Computed properties of KAgAl2F8 (Cmmm)

This crystal was derived from KAlF4 (P4/mbm) by replacing 50% of the K by Rb in an ordered pattern, then replacing Rb by Ag.

Method
We optimised the atoms and lattice with plane-wave PBEsol in VASP, keeping the symmetry. We then ran the hybrid HSE06@PBE (GPAW) on the result. For comparison we relaxed it with the machine-learned potential PET-MAD-S 1.6+D3(BJ).

Computing times, on virtual CPUs of a shared server
Method | k-points | One run
PBEsol (VASP) | 5×5×4 | not given
HSE06@PBE (GPAW) | 3×3×2 | 2.4 min on 2 CPUs
PET-MAD-S 1.6+D3(BJ) | n/a | under 1 s on 1 CPU
One run is the wall time to compute the 12-atom cell from scratch, at fixed geometry with those k-points, plus any analysis of its bands, orbitals and charges, which differs between methods.

A machine-learned potential finds that this structure, once disturbed, distorts and gains at least 27 meV per atom. The HSE06@PBE k-mesh misses a band edge, which was reached by a step of 0.12 eV along the PBEsol bands.

Structure
The crystal is orthorhombic, Cmmm (No. 65), with a = 7.025 Å, b = 7.028 Å, c = 6.127 Å. Its sites are F 4g (0.189, 0, 0), 4i (0, 0.312, 0), 8m (1/4, 1/4, 0.292); Al 4e (1/4, 1/4, 0); Ag 2d (0, 0, 1/2); K 2c (0, 1/2, 1/2).

Properties
Property | Method and value
Band gap (eV) | PBEsol gives 3.14, HSE06@PBE gives 5.41
Formation energy (eV/atom) | PBEsol gives −2.993, PET-MAD-S 1.6+D3(BJ) gives −3.309
Volume per atom (Å³) | PBEsol gives 12.61, PET-MAD-S 1.6+D3(BJ) gives 12.34
Harmonic-mean electron mass (m_e) | PBEsol gives 0.665
Harmonic-mean hole mass (m_e) | PBEsol gives 3.25

In PBEsol the gap is indirect; the valence edge is mainly Ag d and F p; the conduction edge is mainly Ag s.

Stability
At 0 K, PET-MAD-S 1.6+D3(BJ) finds it unstable, with imaginary vibration at the zone centre (down to 110i cm⁻¹).